Relaxed structures: Tm2In

In Tm2In, a fraction x of the Tm atoms was replaced by Gd. Every composition used one cell of 6 atoms with 4 of these sites, and the atoms and the lattice relaxed.

GdTmIn (P63/mmc), spin-polarized, relaxed in r2SCAN (VASP):
{"group": "P6_3/mmc", "cell": {"a": 5.378, "c": 6.866}, "sites": [["Gd", "2c", "1/3", "2/3", 0.25], ["In", "2d", "1/3", "2/3", 0.75], ["Tm", "2a", 0, 0, 0]]}

Gd2In (P63/mmc), spin-polarized, relaxed in PBEsol (our DFT code):
{"group": "P6_3/mmc", "cell": {"a": 5.357, "c": 6.664}, "sites": [["Gd", "2a", 0, 0, 0], ["Gd", "2c", "1/3", "2/3", 0.25], ["In", "2d", "1/3", "2/3", 0.75]]}

Gd2In (P63/mmc), spin-polarized, relaxed in r2SCAN (VASP):
{"group": "P6_3/mmc", "cell": {"a": 5.434, "c": 6.761}, "sites": [["Gd", "2a", 0, 0, 0], ["Gd", "2c", "1/3", "2/3", 0.25], ["In", "2d", "1/3", "2/3", 0.75]]}
